Al2LaSbO6 (P4/mmm)

This crystal was derived from TiBiO3 (R-3m; itself made from BiFeO3 by substitution) by replacing Ti by Al, then replacing Bi by La, then making a 1 + 1 superlattice of La and Sb (001) planes (on the ordered crystal's own axes).

How was it computed?
Structure relaxed by r2SCAN in our DFT code. Also run on that structure: G0W0@PBEsol (VASP). Relaxed separately: PBEsol (our DFT code).

Computing times, on virtual CPUs of a shared Intel Xeon (Granite Rapids) server
Method | k-points | One run
r2SCAN (our DFT code) | 7×7×4 | 39 s on 1 CPU
r2SCAN (VASP) | 7×7×4 | not given
PBEsol (our DFT code) | 7×7×4 | 19 s on 1 CPU
mBJ (VASP) | 7×7×4 | not given
r2SCAN0+D4 (our DFT code) | 4×4×2 | 2.9 min on 1 CPU
G0W0@PBEsol (VASP) | 3×3×2 | not given
One run is the wall time to compute the 10-atom cell from scratch, at fixed geometry with those k-points, plus any analysis of its bands, orbitals and charges, which differs between methods.

A machine-learned potential finds that this structure, once disturbed, distorts and gains at least 98 meV per atom. The G0W0@PBEsol k-mesh misses a band edge, which was reached by a step of 0.25 eV along the r2SCAN bands.

Where are the atoms?
data_Al2LaSbO6
_symmetry_space_group_name_H-M 'P4/mmm'
_symmetry_Int_Tables_number 123
_cell_length_a 3.76
_cell_length_b 3.76
_cell_length_c 7.506
_cell_angle_alpha 90
_cell_angle_beta 90
_cell_angle_gamma 90
loop_
_atom_site_label
_atom_site_fract_x
_atom_site_fract_y
_atom_site_fract_z
O1 0 0.5 0.2477
O2 0.5 0.5 0
O3 0.5 0.5 0.5
Al1 0.5 0.5 0.246
Sb1 0 0 0
La1 0 0 0.5

What is known of its stability?
At 0 K, PBEsol finds it unstable, with imaginary vibration at the zone centre (down to 201i cm⁻¹).

What does the calculation predict?
Property | r2SCAN | G0W0@PBEsol | PBEsol
Band gap (eV) | 3.15 | 3.63 | 2.66
Formation energy (eV/atom) | −2.795 | n/a | −2.669
Volume per atom (Å³) | 10.61 | n/a | 10.52
Bulk modulus (GPa) | n/a | n/a | 205
Harmonic-mean electron mass (m_e) | 0.437 | n/a | 0.404

In r2SCAN the gap is indirect; the valence edge is mainly O p. The hybrid r2SCAN0+D4 in our DFT code disagrees on the band gap, giving 4.89 eV.